Computed properties of Nb2VSiGe5 (C2)

This crystal was built from Nb2WSi6 (C222) by replacing 83.3% of the Si by Ge in an ordered pattern, then replacing W by V.

Method
Our DFT code relaxed the cell in r2SCAN, with our DFT code's soft PAW datasets, plane waves to 500 eV, Gaussian smearing of 0.1 eV. A copy was also relaxed with the hybrid HSE06 (our DFT code) and PBEsol (our DFT code).

Computing times, on virtual CPUs of a shared AMD EPYC server
Method | k-points | One run
r2SCAN (our DFT code) | 7×7×5 | 2.1 min on 1 CPU
PBEsol (our DFT code) | 7×7×5 | 68 s on 1 CPU
MVS (VASP) | 7×7×5 | not given
LAK (VASP) | 7×7×5 | not given
HSE06 (our DFT code) | 7×7×5 | 93 s on 6 CPUs
One run is the wall time to compute the 9-atom cell from scratch, at fixed geometry with those k-points, plus any analysis of its bands, orbitals and charges, which differs between methods.

HSE06 tends to make a metal's bands too wide and its moments too large, so a GGA is often nearer to measurement. The density of states is a broadened average over interpolated bands, and can be 20% or more from the value at the Fermi level itself.

Structure
The crystal is monoclinic (C2). Its primitive cell in extended XYZ format, in Å:
9
Lattice="2.4342 -4.2555 -0.0022 2.4342 4.2555 -0.0022 -0.0062 0 6.6686" pbc="T T T"
Ge 2.434 -1.383 -0.002
Ge 3.642 -0.681 2.19
Ge 1.234 0.697 2.156
Ge 3.629 0.697 4.508
Ge 1.22 -0.681 4.474
Si 2.434 1.365 -0.002
Nb 1.225 2.121 4.454
Nb 3.637 2.121 2.21
V 2.434 4.255 -0.002

Stability
At 0 K, PBEsol finds no imaginary vibration at the zone centre.

Properties
Property | Method and value
Formation energy (eV/atom) | r2SCAN gives −0.277, HSE06 gives −0.352, PBEsol gives −0.404
Volume per atom (Å³) | r2SCAN gives 15.35, HSE06 gives 15.15, PBEsol gives 15.10
Bulk modulus (GPa) | r2SCAN gives 156, PBEsol gives 160
Density of states at E_F (states/eV per atom) | r2SCAN gives 0.43, HSE06 gives 0.34, PBEsol gives 0.47
Shear modulus (GPa) | r2SCAN gives 120, PBEsol gives 120
Debye temperature from elasticity (K) | r2SCAN gives 527, PBEsol gives 526

It has no band gap in r2SCAN, and the states at the Fermi level are mainly Nb d and V d. It has none in HSE06 either.